Relaxed structures: Ti2ZrMoS8

A uniaxial stress strained Ti2ZrMoS8 along [100]. Positive strain is tensile. Indices refer to the conventional cell of the ordered crystal (P2/m). The atoms and the rest of the lattice relaxed, so that the only stress is the imposed one.

Ti2ZrMoS8 (P2/m), -0.75% uniaxial strain along [100], spin-polarized, relaxed in rVV10:
{"group": "P2/m", "cell": {"a": 5.984, "b": 3.469, "c": 11.582, "beta": 90.04}, "sites": [["Mo", "1h", 0.5, 0.5, 0.5], ["S", "2m", 0.3208, 0, 0.1309], ["S", "2m", 0.3336, 0, 0.6265], ["S", "2n", 0.1536, 0.5, 0.8735], ["S", "2n", 0.1646, 0.5, 0.3759], ["Ti", "1a", 0, 0, 0], ["Ti", "1c", 0, 0, 0.5], ["Zr", "1e", 0.5, 0.5, 0]]}

Ti2ZrMoS8 (P2/m), -1.5% uniaxial strain along [100], spin-polarized, relaxed in rVV10:
{"group": "P2/m", "cell": {"a": 5.939, "b": 3.475, "c": 11.609, "beta": 90.15}, "sites": [["Mo", "1h", 0.5, 0.5, 0.5], ["S", "2m", 0.3207, 0, 0.8689], ["S", "2m", 0.3335, 0, 0.3735], ["S", "2n", 0.1534, 0.5, 0.1267], ["S", "2n", 0.1647, 0.5, 0.6242], ["Ti", "1a", 0, 0, 0], ["Ti", "1c", 0, 0, 0.5], ["Zr", "1e", 0.5, 0.5, 0]]}

Ti2ZrMoS8 (P2/m), -2.25% uniaxial strain along [100], spin-polarized, relaxed in rVV10:
{"group": "P2/m", "cell": {"a": 5.894, "b": 3.477, "c": 11.625, "beta": 90.29}, "sites": [["Mo", "1h", 0.5, 0.5, 0.5], ["S", "2m", 0.3209, 0, 0.8687], ["S", "2m", 0.3332, 0, 0.3732], ["S", "2n", 0.1535, 0.5, 0.1269], ["S", "2n", 0.1646, 0.5, 0.6246], ["Ti", "1a", 0, 0, 0], ["Ti", "1c", 0, 0, 0.5], ["Zr", "1e", 0.5, 0.5, 0]]}

Ti2ZrMoS8 (P2/m), -2.25% uniaxial strain along [100], other dimensions held, spin-polarized, relaxed in rVV10:
{"group": "P2/m", "cell": {"a": 5.894, "b": 3.466, "c": 11.557, "beta": 90.15}, "sites": [["Mo", "1h", 0.5, 0.5, 0.5], ["S", "2m", 0.3225, 0, 0.1322], ["S", "2m", 0.3347, 0, 0.6277], ["S", "2n", 0.1519, 0.5, 0.8723], ["S", "2n", 0.163, 0.5, 0.3746], ["Ti", "1a", 0, 0, 0], ["Ti", "1c", 0, 0, 0.5], ["Zr", "1e", 0.5, 0.5, 0]]}
